Relaxed structures: La2TaPO8

In La2TaPO8, every La atom was replaced by Y, Ce or Bi. Each began in the structure of La2TaPO8, and the atoms and the lattice relaxed within its symmetry.

Y2TaPO8 (Cm), held on the lattice of La2TaPO8, relaxed in PBE:
{"group": "Cm", "cell": {"a": 14.396, "b": 3.958, "c": 5.355, "beta": 93.52}, "sites": [["O", "2a", 0.0051, 0.5, 0.9368], ["O", "2a", 0.0836, 0, 0.2462], ["O", "2a", 0.1562, 0.5, 0.5966], ["O", "2a", 0.2021, 0.5, 0.102], ["O", "2a", 0.3096, 0, 0.5625], ["O", "2a", 0.3417, 0, 0.0114], ["O", "2a", 0.3996, 0.5, 0.7252], ["O", "2a", 0.4654, 0, 0.4731], ["P", "2a", 0.4097, 0, 0.7635], ["Ta", "2a", 0.0841, 0.5, 0.2875], ["Y", "2a", 0.1942, 0, 0.8386], ["Y", "2a", 0.3488, 0.5, 0.3233]]}
